Monoclinic Ag2Bi2S3Se from first principles

This crystal was built from Ag2Tl2S3Se (C2) by replacing Tl by Bi.

How was it computed?
The geometry is from r2SCAN (our DFT code, 500 eV cutoff) under symmetry constraints. Single-point runs followed with G0W0@HSE06 (VASP).

Computing times, on virtual CPUs of a shared AMD EPYC server
Method | k-points | One run
r2SCAN (our DFT code) | 5×5×5 | 2.1 min on 1 CPU
TPSS (VASP) | 5×5×5 | not given
TPSSh (VASP) | 3×3×3 | not given
HSE06 (VASP) | 3×3×3 | not given
G0W0@HSE06 (VASP) | 3×3×2 | not given
evGW0@r2SCAN (VASP) | 3×3×2 | not given
One run is the wall time to compute the 8-atom cell from scratch, at fixed geometry with those k-points, plus any analysis of its bands, orbitals and charges, which differs between methods.

An atom moved by 0.9 Å as the cell relaxed, so its bonds may not be those that it was built with. The cell's proportions changed by 90% as it relaxed. The G0W0@HSE06 k-mesh misses a band edge, which was reached by a step of 0.41 eV along the r2SCAN bands. Spin-orbit coupling is left out of the properties listed below, though the crystal holds Bi. The formation energy's elemental references include the S8 molecule.

Where are the atoms?
The crystal is monoclinic (C2). Its primitive cell in POSCAR format:
Ag2Bi2S3Se
1.0
8.5793 -2.0753 -0.6754
8.5793 2.0753 -0.6754
-3.9808 0 5.6145
S Se Ag Bi
3 1 2 2
Direct
0.0716 0.9284 0.5
0.9282 0.563 0.7456
0.437 0.0718 0.2544
0.6821 0.3179 0
0.6466 0.5811 0.8413
0.4189 0.3534 0.1587
0.2601 0.9987 0.4008
0.0013 0.7399 0.5992

What is known of its stability?
At 0 K, r2SCAN finds it unstable, with imaginary vibration at the zone centre (down to 40i cm⁻¹).

What does the calculation predict?
Band gap (eV): r2SCAN gives 0.85, G0W0@HSE06 gives 1.22
Formation energy (eV/atom): r2SCAN gives −0.297
Volume per atom (Å³): r2SCAN gives 23.60
Harmonic-mean electron mass (m_e): r2SCAN gives 0.216

In r2SCAN the gap is nearly direct; the valence edge is mainly S p and Ag d. The self-consistent evGW0@r2SCAN in the program VASP gives a band gap of 1.13 eV. PBEsol in our DFT code disagrees on the band gap, giving 0.33 eV. Local-orbital WC in the program GPAW disagrees on the band gap, giving 0.42 eV.

What has been measured?
A sample of this composition has been made, with a cell that fits Fm-3m (Wernick, 1960).